Relaxed structures: In2GaAlSb4

In In2GaAlSb4, one In atom in 8 was replaced by Mg or Pb. All runs used one cell of 32 atoms, in which the atoms and the lattice relaxed.

Mg substituting for In in In2GaAlSb4 (Pmm2), 1 in 8, relaxed in PBEsol (VASP):
32
Lattice="0 8.9 6.3855 0 -8.8992 6.3844 8.8726 0.0004 6.385" pbc="T T T"
In 2.218 -2.176 3.224
Mg 2.218 2.231 3.199
Sb 2.218 -4.441 4.88
Sb 6.631 0.003 4.895
Sb 2.218 0.055 4.903
Sb 2.218 4.409 4.895
Ga 0.029 -0.026 6.404
Ga 4.408 -0.026 6.404
Ga 8.852 0.023 6.386
Al 0.022 4.469 6.39
Al 4.414 4.469 6.39
Sb 0.05 -6.685 7.863
Sb 0.004 -2.239 7.882
Sb 4.433 -2.239 7.882
Sb 4.444 2.211 7.872
Sb 0.005 6.705 7.882
In 6.616 -6.684 9.555
In 2.218 -2.251 9.607
In 6.655 -2.215 9.579
In 2.218 2.219 9.582
In 6.693 2.215 9.556
Sb 6.633 -4.452 11.258
Sb 2.218 -0.005 11.284
Sb 6.678 0.003 11.28
Sb 6.676 4.447 11.258
Al 8.852 -4.473 12.753
Ga 4.457 0.023 12.771
Al 4.457 4.427 12.754
Sb 4.387 2.215 14.248
Sb 4.432 -2.194 14.266
Sb 8.865 2.212 14.257
In 6.654 -2.214 15.964

Pb substituting for In in In2GaAlSb4 (Pmm2), 1 in 8, relaxed in PBEsol (VASP):
32
Lattice="0 8.9594 6.3754 0 -8.9525 6.3656 9.004 0.0035 6.3705" pbc="T T T"
Pb 2.251 2.226 3.179
Sb 2.251 -4.476 4.871
Sb 6.756 0.001 4.899
Sb 2.251 4.564 4.944
Sb 2.251 -0.09 4.969
Al 0.004 -4.448 6.344
Ga 4.531 0.011 6.387
Sb 4.505 -2.226 7.859
Sb 4.506 2.236 7.87
In 2.251 -2.207 9.526
In 6.753 -2.221 9.55
In 2.251 6.714 9.534
In 6.772 -6.717 9.573
In 2.251 2.233 9.553
In 6.734 2.239 9.578
Sb 6.754 -4.465 11.248
Sb 2.251 -0.001 11.261
Sb 6.75 0.004 11.269
Sb 6.752 4.491 11.253
Ga 0.005 -0.021 12.718
Ga 4.497 -0.021 12.718
Al 4.498 4.511 12.72
Al 4.526 -4.474 12.751
Ga 8.975 0.015 12.757
Al 8.98 4.482 12.756
Sb 8.911 -6.72 14.16
Sb 4.504 -2.227 14.23
Sb 9.001 -2.222 14.229
Sb 4.595 2.236 14.165
Sb 9 2.24 14.24
Sb 9.002 6.729 14.235
In 6.753 -2.217 15.92
